Relaxed structures: InAuSb2

In InAuSb2, every Au atom was replaced by Al or Ga. Each began in the structure of InAuSb2, and the atoms and the lattice relaxed within its symmetry.

InAuSb2 (Cmmm), relaxed in r2SCAN (VASP):
{"group": "Cmmm", "cell": {"a": 5.979, "b": 8.309, "c": 4.217}, "sites": [["Au", "2a", 0, 0, 0], ["In", "2b", 0, 0.5, 0], ["Sb", "4j", 0, 0.2159, 0.5]]}

InAuSb2 (Cmmm), relaxed in PBEsol (VASP):
{"group": "Cmmm", "cell": {"a": 5.889, "b": 8.231, "c": 4.209}, "sites": [["Au", "2a", 0, 0, 0], ["In", "2b", 0, 0.5, 0], ["Sb", "4j", 0, 0.2137, 0.5]]}

InAlSb2 (P2/m), unstable to distortion according to a learned potential, relaxed in r2SCAN (VASP):
{"group": "P2/m", "cell": {"a": 5.207, "b": 4.132, "c": 5.255, "beta": 110.34}, "sites": [["Al", "1a", 0, 0, 0], ["In", "1g", 0.5, 0, 0.5], ["Sb", "2n", 0.2253, 0.5, 0.7791]]}

InAlSb2 (P2/m), unstable to distortion according to a learned potential, relaxed in PBEsol (VASP):
{"group": "P2/m", "cell": {"a": 5.15, "b": 4.103, "c": 5.205, "beta": 109.84}, "sites": [["Al", "1a", 0, 0, 0], ["In", "1g", 0.5, 0, 0.5], ["Sb", "2n", 0.2255, 0.5, 0.7748]]}

InGaSb2 (P2/m), unstable to distortion according to a learned potential, relaxed in PBEsol (VASP):
{"group": "P2/m", "cell": {"a": 5.1, "b": 4.081, "c": 5.233, "beta": 109.39}, "sites": [["Ga", "1a", 0, 0, 0], ["In", "1g", 0.5, 0, 0.5], ["Sb", "2n", 0.2317, 0.5, 0.7709]]}

InGaSb2 (P2/m), held on the lattice of InAuSb2, relaxed in r2SCAN (VASP):
{"group": "P2/m", "cell": {"a": 5.117, "b": 4.218, "c": 5.117, "beta": 108.48}, "sites": [["Ga", "1a", 0, 0, 0], ["In", "1g", 0.5, 0, 0.5], ["Sb", "2n", 0.2319, 0.5, 0.7673]]}

InGaSb2 (P2/m), held on the lattice of InAuSb2, relaxed in PBEsol (VASP):
{"group": "P2/m", "cell": {"a": 5.06, "b": 4.209, "c": 5.061, "beta": 108.84}, "sites": [["Ga", "1a", 0, 0, 0], ["In", "1g", 0.5, 0, 0.5], ["Sb", "2n", 0.2307, 0.5, 0.7688]]}
